LaAuZn2Sn (I4mm)

LaAuZn2Sn was derived from SrAuZn2Sn (I4mm) by replacing Sr by La.

Method
Our DFT code relaxed the cell in r2SCAN, with our DFT code's soft PAW datasets, plane waves to 500 eV, Gaussian smearing of 0.1 eV. A copy was also relaxed with PBEsol (our DFT code).

Computing times, on virtual CPUs of a shared AMD EPYC server
Method | k-points | One run
r2SCAN (our DFT code) | 9×9×9 | 64 s on 1 CPU
PBEsol (our DFT code) | 9×9×9 | 36 s on 1 CPU
MGGAC (VASP) | 9×9×9 | not given
LAK (VASP) | 9×9×9 | not given
HSE06 (our DFT code) | 7×7×7 | 76 s on 4 CPUs
One run is the wall time to compute the 5-atom cell from scratch, at fixed geometry with those k-points, plus any analysis of its bands, orbitals and charges, which differs between methods.

The plasma energy is the unscreened one, from the bands' slopes on the Fermi surface, which was sampled on a fine grid of its own, and not on the k-mesh. It is not the plasmon's energy, which is shifted by transitions between bands. Among metals that have been measured, Drude fits to optical data mostly come within 10% of such values for simple and noble metals. They are up to about 40% lower for transition metals and their compounds, and lower still for strongly correlated ones. The mean over directions is a root mean square. Spin-orbit coupling can matter with Au: in tests on metals with 5d elements, it lowered the plasma energy by 5% typically and 17% at most. The resistivity is only the part that phonons cause in a perfect, ordered crystal, by the Boltzmann equation with harmonic phonons and no thermal expansion. In tests, half of 74 compounds measured 1.1 to 2 times r2SCAN's value, or 1.2 to 2.1 times PBEsol's, in part from their defects. A quarter measured more, carbides often several times as much, and a few about a third less than was computed. Spin-orbit coupling is left out, and can matter with Au: in tests with Ta, W, Re, Ir and Pt, leaving it out put the resistivity 4 to 36% low. The mean over directions is the inverse of the mean conductivity, and is near a polycrystal's value.

Structure
The crystal is tetragonal (I4mm). Its primitive cell in fractional coordinates:
a, b, c = 4.434, 4.434, 6.436 Å; α, β, γ = 110.15°, 110.15°, 90°
Zn 0.7383 0.2383 0.4765
Zn 0.2383 0.7383 0.4765
La 0.9986 0.9986 0.9973
Sn 0.3808 0.3808 0.7615
Au 0.6213 0.6213 0.2425

Properties
Property | r2SCAN | PBEsol
Formation energy (eV/atom) | −0.594 | −0.544
Volume per atom (Å³) | 22.10 | 21.47
Resistivity from phonons at 300 K (mean over directions), in μΩ cm | 28.5 | 32.9
Drude plasma energy (mean over directions), in eV | 4.90 | 4.82

It has no band gap in r2SCAN. It has none in HSE06 either.

Stability
At 0 K, r2SCAN finds no imaginary vibration in a supercell of 135 atoms.